Relaxed structures: WRu3Si4

In WRu3Si4, every W atom was replaced by Nb or Mo. Each began in the structure of WRu3Si4, and the atoms and the lattice relaxed within its symmetry.

WRu3Si4 (R3), relaxed in BEEF-vdW (VASP):
{"group": "R3", "cell": {"a": 6.746, "c": 8.277}, "sites": [["Ru", "9b", 0.0125, 0.2612, 0.872], ["Si", "3a", 0, 0, 0.0844], ["Si", "9b", 0.1074, 0.7048, 0.3056], ["W", "3a", 0, 0, 0.383]]}

WRu3Si4 (R3), relaxed in HISS (our DFT code):
{"group": "R3", "cell": {"a": 6.65, "c": 8.162}, "sites": [["Ru", "9b", 0.0091, 0.2598, 0.8728], ["Si", "3a", 0, 0, 0.0845], ["Si", "9b", 0.1083, 0.7049, 0.3055], ["W", "3a", 0, 0, 0.3806]]}

NbRu3Si4 (R3), relaxed in PBEsol (our DFT code):
{"group": "R3", "cell": {"a": 6.709, "c": 8.318}, "sites": [["Nb", "3a", 0, 0, 0.3822], ["Ru", "9b", 0.0148, 0.2649, 0.871], ["Si", "3a", 0, 0, 0.0802], ["Si", "9b", 0.1079, 0.6983, 0.3082]]}

NbRu3Si4 (R3), relaxed in BEEF-vdW (VASP):
{"group": "R3", "cell": {"a": 6.77, "c": 8.4}, "sites": [["Nb", "3a", 0, 0, 0.3821], ["Ru", "9b", 0.0142, 0.2643, 0.8711], ["Si", "3a", 0, 0, 0.0806], ["Si", "9b", 0.1078, 0.6986, 0.308]]}

NbRu3Si4 (R3), relaxed in r2SCAN+SOC (our DFT code):
{"group": "R3", "cell": {"a": 6.727, "c": 8.366}, "sites": [["Nb", "3a", 0, 0, 0.3808], ["Ru", "9b", 0.0132, 0.2639, 0.8713], ["Si", "3a", 0, 0, 0.0795], ["Si", "9b", 0.1102, 0.6985, 0.3087]]}

NbRu3Si4 (R3), relaxed in HSE06 (our DFT code):
{"group": "R3", "cell": {"a": 6.704, "c": 8.314}, "sites": [["Nb", "3a", 0, 0, 0.3805], ["Ru", "9b", 0.0116, 0.2631, 0.8716], ["Si", "3a", 0, 0, 0.0799], ["Si", "9b", 0.1088, 0.6985, 0.3082]]}

NbRu3Si4 (R3), relaxed in HISS (our DFT code):
{"group": "R3", "cell": {"a": 6.672, "c": 8.284}, "sites": [["Nb", "3a", 0, 0, 0.3804], ["Ru", "9b", 0.0113, 0.2624, 0.8717], ["Si", "3a", 0, 0, 0.0807], ["Si", "9b", 0.1091, 0.6982, 0.308]]}

MoRu3Si4 (R3), relaxed in PBEsol (our DFT code):
{"group": "R3", "cell": {"a": 6.671, "c": 8.197}, "sites": [["Mo", "3a", 0, 0, 0.3836], ["Ru", "9b", 0.0129, 0.2601, 0.8719], ["Si", "3a", 0, 0, 0.086], ["Si", "9b", 0.1076, 0.7061, 0.3049]]}

MoRu3Si4 (R3), relaxed in LDA (VASP):
{"group": "R3", "cell": {"a": 6.647, "c": 8.165}, "sites": [["Mo", "3a", 0, 0, 0.3835], ["Ru", "9b", 0.0128, 0.2601, 0.8719], ["Si", "3a", 0, 0, 0.0858], ["Si", "9b", 0.1076, 0.7063, 0.3049]]}

MoRu3Si4 (R3), relaxed in BEEF-vdW (VASP):
{"group": "R3", "cell": {"a": 6.735, "c": 8.275}, "sites": [["Mo", "3a", 0, 0, 0.3832], ["Ru", "9b", 0.0121, 0.2594, 0.8721], ["Si", "3a", 0, 0, 0.0864], ["Si", "9b", 0.1074, 0.7065, 0.3047]]}

MoRu3Si4 (R3), relaxed in r2SCAN+SOC (our DFT code):
{"group": "R3", "cell": {"a": 6.691, "c": 8.228}, "sites": [["Mo", "3a", 0, 0, 0.3822], ["Ru", "9b", 0.0111, 0.2593, 0.8724], ["Si", "3a", 0, 0, 0.0854], ["Si", "9b", 0.1086, 0.7065, 0.3051]]}

MoRu3Si4 (R3), relaxed in HSE06 (our DFT code):
{"group": "R3", "cell": {"a": 6.666, "c": 8.188}, "sites": [["Mo", "3a", 0, 0, 0.3811], ["Ru", "9b", 0.0094, 0.2589, 0.8728], ["Si", "3a", 0, 0, 0.0857], ["Si", "9b", 0.1082, 0.7064, 0.305]]}

MoRu3Si4 (R3), relaxed in HISS (our DFT code):
{"group": "R3", "cell": {"a": 6.636, "c": 8.154}, "sites": [["Mo", "3a", 0, 0, 0.381], ["Ru", "9b", 0.0093, 0.2588, 0.8729], ["Si", "3a", 0, 0, 0.0863], ["Si", "9b", 0.1081, 0.7061, 0.3047]]}
